Relaxed structures: SnSiO4

In SnSiO4, one Sn atom in 4 was replaced by Ti, V or Ge. All runs used one cell of 24 atoms, in which the atoms and the lattice relaxed.

SnSiO4 (Cmmm), relaxed in HSE06:
{"group": "Cmmm", "cell": {"a": 6.241, "b": 6.414, "c": 2.936}, "sites": [["O", "4h", 0.2191, 0.5, 0.5], ["O", "4i", 0, 0.1774, 0], ["Si", "2d", 0, 0, 0.5], ["Sn", "2b", 0, 0.5, 0]]}

Ti substituting for Sn in SnSiO4 (Cmmm), 1 in 4, relaxed in HSE06:
{"group": "Immm", "cell": {"a": 6.24, "b": 6.379, "c": 11.574}, "sites": [["O", "4g", 0, 0.1823, 0], ["O", "4h", 0, 0.1784, 0.5], ["O", "8l", 0, 0.1772, 0.2518], ["O", "8m", 0.2149, 0.5, 0.1177], ["O", "8m", 0.2197, 0.5, 0.3739], ["Si", "4i", 0, 0, 0.124], ["Si", "4i", 0, 0, 0.3768], ["Sn", "2b", 0, 0.5, 0.5], ["Sn", "4j", 0, 0.5, 0.2469], ["Ti", "2d", 0, 0.5, 0]]}

Ti substituting for Sn in SnSiO4 (Cmmm), 1 in 4, relaxed in PBEsol:
{"group": "Immm", "cell": {"a": 6.275, "b": 6.398, "c": 11.617}, "sites": [["O", "4g", 0, 0.1782, 0], ["O", "4h", 0, 0.1824, 0.5], ["O", "8l", 0, 0.177, 0.2484], ["O", "8m", 0.2156, 0.5, 0.3831], ["O", "8m", 0.2199, 0.5, 0.1262], ["Si", "4i", 0, 0, 0.1234], ["Si", "4i", 0, 0, 0.3764], ["Sn", "2d", 0, 0.5, 0], ["Sn", "4j", 0, 0.5, 0.2536], ["Ti", "2b", 0, 0.5, 0.5]]}

Ti substituting for Sn in SnSiO4 (Cmmm), 1 in 4, relaxed in r2SCAN:
{"group": "Immm", "cell": {"a": 6.253, "b": 6.389, "c": 11.604}, "sites": [["O", "4g", 0, 0.1786, 0], ["O", "4h", 0, 0.1823, 0.5], ["O", "8l", 0, 0.1774, 0.2483], ["O", "8m", 0.2158, 0.5, 0.3822], ["O", "8m", 0.2201, 0.5, 0.1261], ["Si", "4i", 0, 0, 0.1233], ["Si", "4i", 0, 0, 0.376], ["Sn", "2d", 0, 0.5, 0], ["Sn", "4j", 0, 0.5, 0.2532], ["Ti", "2b", 0, 0.5, 0.5]]}

V substituting for Sn in SnSiO4 (Cmmm), 1 in 4, spin-polarized, relaxed in HSE06:
{"group": "Immm", "cell": {"a": 6.212, "b": 6.352, "c": 11.58}, "sites": [["O", "4g", 0, 0.1789, 0], ["O", "4h", 0, 0.186, 0.5], ["O", "8l", 0, 0.1771, 0.2473], ["O", "8m", 0.2135, 0.5, 0.383], ["O", "8m", 0.2202, 0.5, 0.1261], ["Si", "4i", 0, 0, 0.1222], ["Si", "4i", 0, 0, 0.3743], ["Sn", "2d", 0, 0.5, 0], ["Sn", "4j", 0, 0.5, 0.2539], ["V", "2b", 0, 0.5, 0.5]]}

V substituting for Sn in SnSiO4 (Cmmm), 1 in 4, spin-polarized, relaxed in PBEsol:
{"group": "Immm", "cell": {"a": 6.244, "b": 6.373, "c": 11.631}, "sites": [["O", "4g", 0, 0.1787, 0], ["O", "4h", 0, 0.1859, 0.5], ["O", "8l", 0, 0.1768, 0.2474], ["O", "8m", 0.2138, 0.5, 0.3836], ["O", "8m", 0.2205, 0.5, 0.1261], ["Si", "4i", 0, 0, 0.1224], ["Si", "4i", 0, 0, 0.3748], ["Sn", "2d", 0, 0.5, 0], ["Sn", "4j", 0, 0.5, 0.2543], ["V", "2b", 0, 0.5, 0.5]]}

V substituting for Sn in SnSiO4 (Cmmm), 1 in 4, spin-polarized, relaxed in r2SCAN:
{"group": "Immm", "cell": {"a": 6.225, "b": 6.363, "c": 11.614}, "sites": [["O", "4g", 0, 0.1859, 0], ["O", "4h", 0, 0.1791, 0.5], ["O", "8l", 0, 0.1773, 0.2525], ["O", "8m", 0.2146, 0.5, 0.1174], ["O", "8m", 0.2206, 0.5, 0.3739], ["Si", "4i", 0, 0, 0.1258], ["Si", "4i", 0, 0, 0.3777], ["Sn", "2b", 0, 0.5, 0.5], ["Sn", "4j", 0, 0.5, 0.246], ["V", "2d", 0, 0.5, 0]]}

Ge substituting for Sn in SnSiO4 (Cmmm), 1 in 4, relaxed in HSE06:
{"group": "Immm", "cell": {"a": 6.188, "b": 6.352, "c": 11.572}, "sites": [["Ge", "2b", 0, 0.5, 0.5], ["O", "4g", 0, 0.1785, 0], ["O", "4h", 0, 0.1849, 0.5], ["O", "8l", 0, 0.1765, 0.2458], ["O", "8m", 0.2087, 0.5, 0.3843], ["O", "8m", 0.22, 0.5, 0.1264], ["Si", "4i", 0, 0, 0.1217], ["Si", "4i", 0, 0, 0.3752], ["Sn", "2d", 0, 0.5, 0], ["Sn", "4j", 0, 0.5, 0.2536]]}

Ge substituting for Sn in SnSiO4 (Cmmm), 1 in 4, relaxed in PBEsol:
{"group": "Immm", "cell": {"a": 6.217, "b": 6.372, "c": 11.643}, "sites": [["Ge", "2d", 0, 0.5, 0], ["O", "4g", 0, 0.1846, 0], ["O", "4h", 0, 0.1783, 0.5], ["O", "8l", 0, 0.1762, 0.2541], ["O", "8m", 0.2092, 0.5, 0.1158], ["O", "8m", 0.2201, 0.5, 0.3736], ["Si", "4i", 0, 0, 0.1248], ["Si", "4i", 0, 0, 0.3782], ["Sn", "2b", 0, 0.5, 0.5], ["Sn", "4j", 0, 0.5, 0.2464]]}

Ge substituting for Sn in SnSiO4 (Cmmm), 1 in 4, relaxed in r2SCAN:
{"group": "Immm", "cell": {"a": 6.196, "b": 6.359, "c": 11.608}, "sites": [["Ge", "2b", 0, 0.5, 0.5], ["O", "4g", 0, 0.1787, 0], ["O", "4h", 0, 0.1852, 0.5], ["O", "8l", 0, 0.1767, 0.2457], ["O", "8m", 0.2091, 0.5, 0.3843], ["O", "8m", 0.2204, 0.5, 0.1264], ["Si", "4i", 0, 0, 0.1216], ["Si", "4i", 0, 0, 0.3752], ["Sn", "2d", 0, 0.5, 0], ["Sn", "4j", 0, 0.5, 0.2535]]}
